Relaxed structures: FeSi

The amount of Mn in FeSi was varied, by putting it in place of one Fe atom in cells of 32, 16 and 8 atoms. In each cell the atoms and the lattice relaxed.

FeSi (P213), relaxed in WC (GPAW):
{"group": "P2_13", "cell": {"a": 4.428}, "sites": [["Fe", "4a", 0.1132, 0.8868, 0.3868], ["Si", "4a", 0.0908, 0.4092, 0.5908]]}

Mn substituting for Fe in FeSi (P213), 6.25% Mn, spin-polarized, relaxed in r2SCAN (VASP) (doubtful: the cells may be in different spin or electronic states, so their differences needn't come from the stated change):
{"group": "R3", "cell": {"a": 12.569, "c": 7.71}, "sites": [["Fe", "9b", 0.0469, 0.7056, 0.705], ["Fe", "9b", 0.0507, 0.2035, 0.7007], ["Fe", "9b", 0.1294, 0.0097, 0.3715], ["Fe", "9b", 0.1617, 0.457, 0.7043], ["Fe", "9b", 0.1661, 0.334, 0.2233], ["Mn", "3a", 0, 0, 0.8957], ["Si", "3a", 0, 0, 0.5947], ["Si", "9b", 0.0014, 0.4986, 0.5971], ["Si", "9b", 0.0191, 0.3836, 0.1341], ["Si", "9b", 0.0223, 0.8812, 0.1405], ["Si", "9b", 0.0294, 0.8118, 0.4648], ["Si", "9b", 0.1877, 0.7233, 0.4621]]}

Mn substituting for Fe in FeSi (P213), 6.25% Mn, spin-polarized, relaxed in PBEsol (VASP) (doubtful):
{"group": "R3", "cell": {"a": 12.47, "c": 7.644}, "sites": [["Fe", "9b", 0.0001, 0.4994, 0.8872], ["Fe", "9b", 0.0455, 0.2038, 0.7044], ["Fe", "9b", 0.0457, 0.7038, 0.7039], ["Fe", "9b", 0.1294, 0.0082, 0.3711], ["Fe", "9b", 0.1588, 0.4549, 0.704], ["Mn", "3a", 0, 0, 0.8871], ["Si", "3a", 0, 0, 0.5908], ["Si", "9b", 0, 0.4999, 0.5908], ["Si", "9b", 0.0221, 0.3864, 0.1366], ["Si", "9b", 0.0223, 0.8861, 0.1376], ["Si", "9b", 0.0301, 0.8108, 0.4699], ["Si", "9b", 0.1879, 0.7201, 0.4685]]}

Mn substituting for Fe in FeSi (P213), 12.5% Mn, spin-polarized, relaxed in r2SCAN (VASP) (doubtful: the cells may be in different spin or electronic states, so their differences needn't come from the stated change):
{"group": "R3", "cell": {"a": 6.289, "c": 15.491}, "sites": [["Fe", "3a", 0, 0, 0.0693], ["Fe", "9b", 0.0838, 0.4134, 0.9765], ["Fe", "9b", 0.0979, 0.3999, 0.4763], ["Mn", "3a", 0, 0, 0.573], ["Si", "3a", 0, 0, 0.4219], ["Si", "3a", 0, 0, 0.921], ["Si", "9b", 0.0339, 0.7734, 0.1895], ["Si", "9b", 0.0459, 0.7633, 0.696]]}

Mn substituting for Fe in FeSi (P213), 12.5% Mn, spin-polarized, relaxed in PBEsol (VASP) (doubtful):
{"group": "R3", "cell": {"a": 6.24, "c": 15.299}, "sites": [["Fe", "3a", 0, 0, 0.0684], ["Fe", "9b", 0.0905, 0.4068, 0.4771], ["Fe", "9b", 0.0908, 0.4075, 0.9771], ["Mn", "3a", 0, 0, 0.5686], ["Si", "3a", 0, 0, 0.4204], ["Si", "3a", 0, 0, 0.9203], ["Si", "9b", 0.0427, 0.7724, 0.1931], ["Si", "9b", 0.0441, 0.7727, 0.6935]]}

Mn substituting for Fe in FeSi (P213), 25% Mn, spin-polarized, relaxed in r2SCAN (VASP) (doubtful):
{"group": "R3", "cell": {"a": 6.283, "c": 7.816}, "sites": [["Fe", "9b", 0.0191, 0.754, 0.1194], ["Mn", "3a", 0, 0, 0.6391], ["Si", "3a", 0, 0, 0.3373], ["Si", "9b", 0.1016, 0.4009, 0.5551]]}

Mn substituting for Fe in FeSi (P213), 25% Mn, spin-polarized, relaxed in PBEsol (VASP) (doubtful):
{"group": "R3", "cell": {"a": 6.249, "c": 7.664}, "sites": [["Fe", "9b", 0.0172, 0.7566, 0.1209], ["Mn", "3a", 0, 0, 0.6369], ["Si", "3a", 0, 0, 0.3404], ["Si", "9b", 0.1058, 0.3973, 0.5533]]}

Mn substituting for Fe in FeSi (P213), 25% Mn, spin-polarized, relaxed in WC (GPAW) (doubtful):
{"group": "R3", "cell": {"a": 6.279, "c": 7.699}, "sites": [["Fe", "9b", 0.0167, 0.7564, 0.1211], ["Mn", "3a", 0, 0, 0.6364], ["Si", "3a", 0, 0, 0.3402], ["Si", "9b", 0.1061, 0.3971, 0.5534]]}
